Relaxed structures: MnNi3

In MnNi3, one Mn atom in 8 was replaced by In or Pb. All runs used one cell of 32 atoms, in which the atoms and the lattice relaxed.

In substituting for Mn in MnNi3 (Pm-3m), 1 in 8, spin-polarized, relaxed in r2SCAN:
{"group": "Pm-3m", "cell": {"a": 7.133}, "sites": [["In", "1a", 0, 0, 0], ["Mn", "1b", 0.5, 0.5, 0.5], ["Mn", "3c", 0, 0.5, 0.5], ["Mn", "3d", 0, 0, 0.5], ["Ni", "12i", 0, 0.2555, 0.2555], ["Ni", "12j", 0.2509, 0.2509, 0.5]]}

In substituting for Mn in MnNi3 (Pm-3m), 1 in 8, spin-polarized, relaxed in PBEsol:
{"group": "Pm-3m", "cell": {"a": 7.058}, "sites": [["In", "1a", 0, 0, 0], ["Mn", "1b", 0.5, 0.5, 0.5], ["Mn", "3c", 0, 0.5, 0.5], ["Mn", "3d", 0, 0, 0.5], ["Ni", "12i", 0, 0.2566, 0.2566], ["Ni", "12j", 0.2512, 0.2512, 0.5]]}

Pb substituting for Mn in MnNi3 (Pm-3m), 1 in 8, spin-polarized, relaxed in r2SCAN:
{"group": "Pm-3m", "cell": {"a": 7.155}, "sites": [["Mn", "1b", 0.5, 0.5, 0.5], ["Mn", "3c", 0, 0.5, 0.5], ["Mn", "3d", 0, 0, 0.5], ["Ni", "12i", 0, 0.2578, 0.2578], ["Ni", "12j", 0.2514, 0.2514, 0.5], ["Pb", "1a", 0, 0, 0]]}

Pb substituting for Mn in MnNi3 (Pm-3m), 1 in 8, spin-polarized, relaxed in PBEsol:
{"group": "Pm-3m", "cell": {"a": 7.08}, "sites": [["Mn", "1b", 0.5, 0.5, 0.5], ["Mn", "3c", 0, 0.5, 0.5], ["Mn", "3d", 0, 0, 0.5], ["Ni", "12i", 0, 0.2588, 0.2588], ["Ni", "12j", 0.2518, 0.2518, 0.5], ["Pb", "1a", 0, 0, 0]]}
